Relaxed structures: AuAl2

One point defect at a time was put into AuAl2: Al vacancy; Au vacancy; Al interstitial. The perfect cell has 24 atoms. Its lattice was held, and the atoms relaxed.

A neutral Al vacancy in AuAl2 (Fm-3m), 24-atom cell, relaxed in r2SCAN (VASP):
{"group": "F-43m", "cell": {"a": 12.01}, "sites": [["Al", "4b", 0, 0, 0.5], ["Al", "4c", 0.25, 0.25, 0.25], ["Al", "4d", 0.25, 0.25, 0.75], ["Al", "24f", 0, 0, 0.2464], ["Al", "24g", 0.0022, 0.25, 0.75], ["Au", "16e", 0.1248, 0.1248, 0.6248], ["Au", "16e", 0.1273, 0.1273, 0.1273]]}

A neutral Al vacancy in AuAl2 (Fm-3m), 24-atom cell, relaxed in PBEsol (Quantum ESPRESSO):
{"group": "F-43m", "cell": {"a": 12.0}, "sites": [["Al", "4b", 0, 0, 0.5], ["Al", "4c", 0.25, 0.25, 0.25], ["Al", "4d", 0.25, 0.25, 0.75], ["Al", "24f", 0, 0, 0.246], ["Al", "24g", 0.002, 0.25, 0.75], ["Au", "16e", 0.1247, 0.1247, 0.6247], ["Au", "16e", 0.127, 0.127, 0.127]]}

A neutral Au vacancy in AuAl2 (Fm-3m), 24-atom cell, relaxed in r2SCAN (VASP):
{"group": "Fm-3m", "cell": {"a": 12.01}, "sites": [["Al", "32f", 0.1206, 0.1206, 0.1206], ["Al", "32f", 0.1255, 0.1255, 0.3745], ["Au", "4b", 0, 0, 0.5], ["Au", "24d", 0, 0.25, 0.25]]}

A neutral Au vacancy in AuAl2 (Fm-3m), 24-atom cell, relaxed in PBEsol (Quantum ESPRESSO):
{"group": "Fm-3m", "cell": {"a": 12.0}, "sites": [["Al", "32f", 0.1196, 0.1196, 0.1196], ["Al", "32f", 0.1255, 0.1255, 0.3745], ["Au", "4b", 0, 0, 0.5], ["Au", "24d", 0, 0.25, 0.25]]}

A neutral Al interstitial in AuAl2 (Fm-3m), 24-atom cell, relaxed in r2SCAN (VASP):
{"group": "Fm-3m", "cell": {"a": 12.01}, "sites": [["Al", "4b", 0, 0, 0.5], ["Al", "32f", 0.124, 0.124, 0.124], ["Al", "32f", 0.1303, 0.1303, 0.3697], ["Au", "8c", 0.25, 0.25, 0.25], ["Au", "24e", 0, 0, 0.2517]]}

A neutral Al interstitial in AuAl2 (Fm-3m), 24-atom cell, relaxed in PBEsol (Quantum ESPRESSO):
{"group": "Fm-3m", "cell": {"a": 12.0}, "sites": [["Al", "4b", 0, 0, 0.5], ["Al", "32f", 0.1239, 0.1239, 0.1239], ["Al", "32f", 0.1303, 0.1303, 0.3697], ["Au", "8c", 0.25, 0.25, 0.25], ["Au", "24e", 0, 0, 0.2517]]}
